TmCrTeO6 (P-31c)

The starting structure is Materials Project mp-1105987.

Method
VASP relaxed the atoms and the lattice in PBE+U, with PBE PAW potentials (O, Cr_pv, Te, Tm_3), a 520 eV cutoff, Gaussian smearing of 0.05 eV, U = 3.7 eV on Cr d and 5×5×3 k-points along the computed cell's own vectors. r2SCAN was run once at that geometry, with no U, from the same starting spins. Its potential for Cr has the 3p shell in the core. The spins are collinear and spin–orbit coupling is left out, so no moment has an orbital part. An atom's moment is the part within a sphere round it, so the atoms' moments needn't add up to the cell's. In a test, such moments on V to Ni lay typically 0.2 to 0.4 μB from measured ordered moments. In a test, a search of spin orders like the one below ended with antiparallel spins for three in four known antiferromagnets, and with parallel ones for seven in eight ferromagnets.

Computing times, on virtual CPUs of a shared Intel Xeon server
Method | k-points | Work | Runs | Total CPU time
PBE+U (VASP) | 5×5×3 | 1 cell of 18 atoms, relaxed | 3 | 29 min
r2SCAN (VASP) | 5×5×3 | 1 cell of 18 atoms, fixed geometry | 1 | 22 min
A total includes any relaxation, mostly from another method's geometry, and further runs for band edges, spin states, other properties or references, whose cells and meshes can differ.

The 4f electrons of Tm are frozen in the core, as in Tm³⁺, so no computed moment includes theirs. By Hund's rules the free ion has 7 μB, from spin and orbit together, and a crystal's field can lower that. The PBE+U formation energy is against the pure elements, each relaxed by the same method but with no U on Cr. It includes the fitted corrections of Wang et al. (2021) that the Materials Project uses: −0.687 eV for each O and −1.999 eV for each Cr. In a test on known compounds, such values lay typically 0.05 eV per atom from measured enthalpies, and over 0.18 in one case of ten. It doesn't show whether the crystal is stable against other compounds.

Structure
The crystal is trigonal, P-31c (No. 163), with a = 5.170 Å, c = 9.645 Å. These and the sites are of the conventional cell, and the computed one has 18 atoms.

Element | Site | Position | Spin moment in PBE+U, without the 4f electrons of Tm (μB) | Spin moment in r2SCAN, without the 4f electrons of Tm (μB)
O | 12i | 0.3616, 0.0096, 0.3620 | −0.01 | 0.00
Cr | 2c | 1/3, 2/3, 1/4 | 2.92 | 2.85
Te | 2d | 2/3, 1/3, 1/4 | 0.02 | 0.03
Tm | 2b | 0, 0, 0 | 0.01 | 0.02

Results
Property | Method and value
Net spin moment of the 18-atom cell, without the 4f electrons of Tm | PBE+U gives 6.00 μB, r2SCAN gives 6.00 μB
Formation energy | PBE+U gives −2.553 eV/atom
Volume | PBE+U gives 12.40 Å³ per atom

In PBE+U the state given has parallel spins, and a gap at the computed k-points. Its spins started with sizes of 4 μB on Cr. The crystal was first relaxed from a start with parallel spins, and one other pattern of signs was then tried at that geometry. The first state is the one given. The other had antiparallel spins that cancel, and lay within 1 meV per atom of Cr of it, above or below. So small a difference leaves the true order open. The relaxation kept the symmetry of the atoms and their starting spins. Any distortions of under 0.02 Å were then averaged out.